Relaxed structures: TaSi3C4

One point defect at a time was put into TaSi3C4: C vacancy (site 2 of 4); Ta-on-Si antisite (site 1 of 3); Ta vacancy. The perfect cell has 32 atoms. Its lattice was held, and the atoms relaxed.

A neutral C vacancy (site 2 of 4) in TaSi3C4 (P3m1), 32-atom cell, relaxed in PBE (GPAW):
{"group": "P3m1", "cell": {"a": 6.309, "c": 10.669}, "sites": [["C", "1b", "1/3", "2/3", 0.5211], ["C", "1b", "1/3", "2/3", 0.9942], ["C", "1c", "2/3", "1/3", 0.7578], ["C", "3d", 0.0049, 0.5024, 0.2317], ["C", "3d", 0.1664, 0.3329, 0.7578], ["C", "3d", 0.3165, 0.1583, 0.5195], ["C", "3d", 0.3294, 0.1647, 0.9992], ["Si", "1b", "1/3", "2/3", 0.1741], ["Si", "1b", "1/3", "2/3", 0.7008], ["Si", "1c", "2/3", "1/3", 0.9413], ["Si", "3d", 0.1664, 0.3328, 0.9385], ["Si", "3d", 0.3312, 0.1656, 0.6985], ["Si", "3d", 0.336, 0.168, 0.1819], ["Ta", "1a", 0, 0, 0.4026], ["Ta", "3d", 0.5026, 0.0051, 0.4345]]}

A neutral Ta vacancy in TaSi3C4 (P3m1), 32-atom cell, relaxed in PBE (GPAW):
{"group": "P3m1", "cell": {"a": 6.309, "c": 10.669}, "sites": [["C", "1a", 0, 0, 0.2141], ["C", "1b", "1/3", "2/3", 0.5265], ["C", "1b", "1/3", "2/3", 0.9962], ["C", "1c", "2/3", "1/3", 0.7566], ["C", "3d", 0.1658, 0.3317, 0.7572], ["C", "3d", 0.3352, 0.1676, 0.9951], ["C", "3d", 0.3426, 0.1713, 0.5194], ["C", "3d", 0.5007, 0.0014, 0.2346], ["Si", "1b", "1/3", "2/3", 0.1776], ["Si", "1b", "1/3", "2/3", 0.7049], ["Si", "1c", "2/3", "1/3", 0.9353], ["Si", "3d", 0.1659, 0.3318, 0.9377], ["Si", "3d", 0.3336, 0.1668, 0.1766], ["Si", "3d", 0.3344, 0.1672, 0.6964], ["Ta", "3d", 0.0001, 0.5001, 0.4373]]}
